Monoclinic Zn2GeP2I2 from first principles

The starting structure is that of HgGa2Se4 (I-4), with Ga replaced by equal parts of Zn and Ge and Se replaced by equal parts of P and I and Hg replaced by Zn in one ordered arrangement.

How was it computed?
PBE: plane-wave DFT (VASP), gave the structure
HSE06@PBE: hybrid DFT (GPAW), at the PBE geometry
PET-OMat-S+D3(BJ): machine-learned potential, relaxed for itself

Computing times, on virtual CPUs of a shared server
Method | k-points | One run
PBE (VASP) | 5×5×7 | not given
HSE06@PBE (GPAW) | 3×3×4 | 4.1 min on 2 CPUs
PET-OMat-S+D3(BJ) | n/a | under 1 s on 1 CPU
One run is the wall time to compute the 7-atom cell from scratch, at fixed geometry with those k-points, plus any analysis of its bands, orbitals and charges, which differs between methods.

The HSE06@PBE k-mesh misses a band edge, which was reached by a step of 0.14 eV along the PBE bands. Spin-orbit coupling is left out of the properties listed below, though the crystal holds I. The formation energy's elemental references include the I2 molecule and orthorhombic P. In PBE, the valence edge lies off the points of symmetry and was only roughly located, which at times puts the hole mass 10% or more off.

Where are the atoms?
{"space_group": "C2 (No. 5)", "abc_angstrom": [7.871, 11.988, 5.634], "angles": [90, 131.64, 90], "sites": [["P", "4c", 0.2564, 0.3684, 0.0284], ["Zn", "2b", 0, 0.3154, 0.5], ["Zn", "2a", 0, 0.9695, 0], ["Ge", "2a", 0, 0.4717, 0], ["I", "4c", 0.2598, 0.1283, 0.509]]}

What is known of its stability?
At 0 K, PET-OMat-S+D3(BJ) finds no imaginary vibration in a supercell of 56 atoms.

What does the calculation predict?
Band gap (eV): PBE gives 0.83, HSE06@PBE gives 1.45
Formation energy (eV/atom): PBE gives −0.152, PET-OMat-S+D3(BJ) gives −0.183
Volume per atom (Å³): PBE gives 28.38, PET-OMat-S+D3(BJ) gives 26.11
Bulk modulus (GPa): PET-OMat-S+D3(BJ) gives 31
Harmonic-mean electron mass (m_e): PBE gives 0.329
Harmonic-mean hole mass (m_e): PBE gives 0.71

In PBE the gap is indirect.